Relaxed structures: Mg4PtPdGe2

The outermost plane of Mg on both faces of a (11-20) film of Mg4PtPdGe2 was replaced by Zn, Cd or Hg. The film has 32 atoms in its cell. They relaxed, at the in-plane lattice that an earlier step gave it.

A (11-20) film of Mg4PtPdGe2, about 9 Å thick, relaxed in PBEsol:
32
Lattice="8.4701 0 0 0 7.5838 0 0 0 19.5679" pbc="T T F"
Mg 1.489 1.135 6.289
Mg 6.981 1.135 6.289
Mg 2.766 3.839 6.321
Mg 5.704 3.839 6.321
Ge 0 6.216 6.498
Ge 4.235 6.455 6.472
Pd 0 3.71 6.632
Pt 4.235 1.36 6.684
Ge 0 2.377 8.645
Mg 1.447 5.034 8.643
Mg 7.023 5.034 8.643
Mg 2.786 0.061 8.663
Mg 5.684 0.061 8.663
Ge 4.235 2.696 8.696
Pt 4.235 5.192 8.746
Pd 0 7.47 8.794
Pt 4.235 1.4 10.822
Pd 0 3.678 10.774
Mg 1.447 1.243 10.924
Mg 7.023 1.243 10.924
Mg 2.786 3.853 10.905
Mg 5.684 3.853 10.905
Ge 0 6.169 10.923
Ge 4.235 6.487 10.872
Pt 4.235 5.152 12.884
Pd 0 7.502 12.935
Ge 0 2.424 13.07
Ge 4.235 2.663 13.096
Mg 2.766 0.047 13.247
Mg 5.704 0.047 13.247
Mg 1.489 4.927 13.278
Mg 6.981 4.927 13.278

A (11-20) film of Mg4PtPdGe2, about 9 Å thick, relaxed in r2SCAN:
32
Lattice="8.4701 0 0 0 7.5838 0 0 0 19.5679" pbc="T T F"
Mg 1.488 1.127 6.276
Mg 6.982 1.127 6.276
Mg 2.771 3.843 6.305
Mg 5.699 3.843 6.305
Ge 0 6.225 6.5
Ge 4.235 6.447 6.476
Pd 0 3.708 6.619
Pt 4.235 1.358 6.68
Ge 0 2.379 8.636
Mg 1.442 5.038 8.639
Mg 7.028 5.038 8.639
Mg 2.793 0.061 8.662
Mg 5.677 0.061 8.662
Ge 4.235 2.697 8.688
Pt 4.235 5.189 8.759
Pd 0 7.475 8.808
Pt 4.235 1.397 10.809
Pd 0 3.683 10.76
Mg 1.442 1.246 10.929
Mg 7.028 1.246 10.929
Mg 2.793 3.853 10.906
Mg 5.677 3.853 10.906
Ge 0 6.17 10.932
Ge 4.235 6.488 10.879
Pt 4.235 5.15 12.888
Pd 0 7.5 12.949
Ge 0 2.433 13.067
Ge 4.235 2.655 13.092
Mg 2.771 0.051 13.263
Mg 5.699 0.051 13.263
Mg 1.488 4.919 13.292
Mg 6.982 4.919 13.292

A (11-20) film of Mg4PtPdGe2, about 9 Å thick, with Zn for the outermost Mg, relaxed in PBEsol:
32
Lattice="8.4701 0 0 0 7.5838 0 0 0 19.9924" pbc="T T F"
Ge 0 6.43 6.63
Zn 1.345 1.316 6.732
Zn 7.125 1.316 6.732
Ge 4.235 6.473 6.672
Zn 2.738 3.453 6.88
Zn 5.732 3.453 6.88
Pd 0 3.737 6.863
Pt 4.235 1.323 7.028
Mg 1.458 5.077 8.705
Pt 4.235 5.073 8.725
Mg 7.012 5.077 8.705
Pd 0 0.018 8.936
Mg 2.721 0.103 8.85
Mg 5.749 0.103 8.85
Ge 0 2.506 8.988
Ge 4.235 2.575 9.136
Ge 4.235 6.366 10.856
Ge 0 6.298 11.005
Pd 0 3.81 11.057
Mg 2.721 3.895 11.142
Mg 5.749 3.895 11.142
Mg 1.458 1.285 11.287
Pt 4.235 1.281 11.267
Mg 7.012 1.285 11.287
Pt 4.235 5.114 12.965
Zn 2.738 7.245 13.112
Zn 5.732 7.245 13.112
Pd 0 7.529 13.129
Ge 4.235 2.681 13.32
Zn 1.345 5.108 13.26
Zn 7.125 5.108 13.26
Ge 0 2.638 13.363

A (11-20) film of Mg4PtPdGe2, about 9 Å thick, with Zn for the outermost Mg, relaxed in r2SCAN:
32
Lattice="8.4701 0 0 0 7.5838 0 0 0 19.9924" pbc="T T F"
Ge 0 6.471 6.632
Zn 1.349 1.297 6.704
Zn 7.121 1.297 6.704
Ge 4.235 6.466 6.677
Zn 2.742 3.442 6.838
Zn 5.728 3.442 6.838
Pd 0 3.735 6.84
Pt 4.235 1.313 7.028
Mg 1.454 5.078 8.678
Pt 4.235 5.079 8.731
Mg 7.016 5.078 8.678
Mg 2.724 0.107 8.856
Mg 5.746 0.107 8.856
Pd 0 0.03 8.964
Ge 0 2.513 8.974
Ge 4.235 2.577 9.13
Ge 4.235 6.369 10.862
Pd 0 3.822 11.028
Ge 0 6.305 11.018
Mg 2.724 3.899 11.137
Mg 5.746 3.899 11.137
Mg 1.454 1.286 11.314
Pt 4.235 1.287 11.261
Mg 7.016 1.286 11.314
Pt 4.235 5.105 12.965
Zn 2.742 7.234 13.154
Zn 5.728 7.234 13.154
Pd 0 7.527 13.152
Ge 4.235 2.674 13.315
Zn 1.349 5.089 13.289
Zn 7.121 5.089 13.289
Ge 0 2.679 13.36

A (11-20) film of Mg4PtPdGe2, about 9 Å thick, with Cd for the outermost Mg, relaxed in PBEsol:
32
Lattice="8.4701 0 0 0 7.5838 0 0 0 19.9924" pbc="T T F"
Cd 2.776 3.784 6.367
Cd 5.694 3.784 6.367
Cd 1.448 1.212 6.478
Cd 7.022 1.212 6.478
Ge 0 6.272 6.686
Ge 4.235 6.345 6.715
Pd 0 3.757 6.833
Pt 4.235 1.257 6.893
Mg 2.76 0.083 8.843
Mg 5.711 0.083 8.843
Mg 1.492 4.999 8.761
Mg 6.978 4.999 8.761
Ge 0 2.417 8.933
Ge 4.235 2.708 8.883
Pt 4.235 5.207 9.02
Pd 0 7.497 8.976
Pt 4.235 1.415 10.972
Pd 0 3.705 11.016
Mg 2.76 3.875 11.15
Mg 5.711 3.875 11.15
Ge 0 6.208 11.06
Ge 4.235 6.5 11.109
Mg 1.492 1.207 11.231
Mg 6.978 1.207 11.231
Pt 4.235 5.049 13.1
Pd 0 7.549 13.159
Ge 0 2.48 13.307
Ge 4.235 2.553 13.278
Cd 1.448 5.004 13.514
Cd 7.022 5.004 13.514
Cd 2.776 7.576 13.626
Cd 5.694 7.576 13.626

A (11-20) film of Mg4PtPdGe2, about 9 Å thick, with Cd for the outermost Mg, relaxed in r2SCAN:
32
Lattice="8.4701 0 0 0 7.5838 0 0 0 19.9924" pbc="T T F"
Cd 2.768 3.79 6.276
Cd 5.702 3.79 6.276
Cd 1.455 1.195 6.409
Cd 7.015 1.195 6.409
Ge 0 6.278 6.699
Ge 4.235 6.333 6.737
Pd 0 3.756 6.813
Pt 4.235 1.247 6.886
Mg 1.496 4.995 8.748
Mg 6.974 4.995 8.748
Mg 2.761 0.094 8.84
Mg 5.709 0.094 8.84
Ge 0 2.414 8.924
Ge 4.235 2.722 8.866
Pt 4.235 5.217 9.046
Pd 0 7.498 8.996
Pt 4.235 1.425 10.946
Pd 0 3.706 10.997
Ge 0 6.206 11.068
Ge 4.235 6.514 11.127
Mg 1.496 1.203 11.245
Mg 6.974 1.203 11.245
Mg 2.761 3.886 11.152
Mg 5.709 3.886 11.152
Pt 4.235 5.039 13.106
Pd 0 7.548 13.179
Ge 0 2.486 13.293
Ge 4.235 2.541 13.255
Cd 1.455 4.987 13.584
Cd 7.015 4.987 13.584
Cd 2.768 7.582 13.716
Cd 5.702 7.582 13.716

A (11-20) film of Mg4PtPdGe2, about 9 Å thick, with Hg for the outermost Mg, relaxed in PBEsol:
32
Lattice="8.4701 0 0 0 7.5838 0 0 0 19.9924" pbc="T T F"
Hg 2.732 3.887 6.072
Hg 5.738 3.887 6.072
Hg 1.493 1.208 6.284
Hg 6.977 1.208 6.284
Pd 0 3.811 6.785
Ge 4.235 6.222 6.784
Ge 0 6.404 6.792
Pt 4.235 1.157 6.871
Mg 1.548 4.917 8.695
Mg 6.922 4.917 8.695
Mg 2.722 0.116 8.813
Mg 5.748 0.116 8.813
Ge 0 2.315 8.845
Ge 4.235 2.765 8.782
Pt 4.235 5.256 9.13
Pd 0 7.429 9.118
Pt 4.235 1.464 10.863
Pd 0 3.637 10.874
Ge 0 6.107 11.147
Mg 2.722 3.907 11.18
Mg 5.748 3.907 11.18
Ge 4.235 6.557 11.21
Mg 1.548 1.125 11.297
Mg 6.922 1.125 11.297
Pt 4.235 4.949 13.122
Pd 0 0.019 13.207
Ge 4.235 2.43 13.209
Ge 0 2.612 13.2
Hg 1.493 5 13.708
Hg 6.977 5 13.708
Hg 2.732 0.095 13.921
Hg 5.738 0.095 13.921

A (11-20) film of Mg4PtPdGe2, about 9 Å thick, with Hg for the outermost Mg, relaxed in r2SCAN:
32
Lattice="8.4701 0 0 0 7.5838 0 0 0 19.9924" pbc="T T F"
Hg 2.701 3.928 5.91
Hg 5.77 3.928 5.91
Hg 1.521 1.196 6.154
Hg 6.949 1.196 6.154
Pd 0 3.836 6.768
Ge 4.235 6.198 6.795
Ge 0 6.438 6.822
Pt 4.235 1.114 6.888
Mg 1.556 4.905 8.673
Mg 6.914 4.905 8.673
Mg 2.716 0.111 8.816
Mg 5.754 0.111 8.816
Ge 0 2.328 8.845
Ge 4.235 2.738 8.789
Pt 4.235 5.238 9.111
Pd 0 7.446 9.127
Pt 4.235 1.446 10.882
Pd 0 3.654 10.865
Ge 0 6.12 11.147
Mg 2.716 3.903 11.177
Mg 5.754 3.903 11.177
Ge 4.235 6.53 11.203
Mg 1.556 1.113 11.319
Mg 6.914 1.113 11.319
Pt 4.235 4.906 13.105
Pd 0 0.044 13.225
Ge 4.235 2.406 13.197
Ge 0 2.646 13.17
Hg 1.521 4.988 13.839
Hg 6.949 4.988 13.839
Hg 2.701 0.136 14.083
Hg 5.77 0.136 14.083
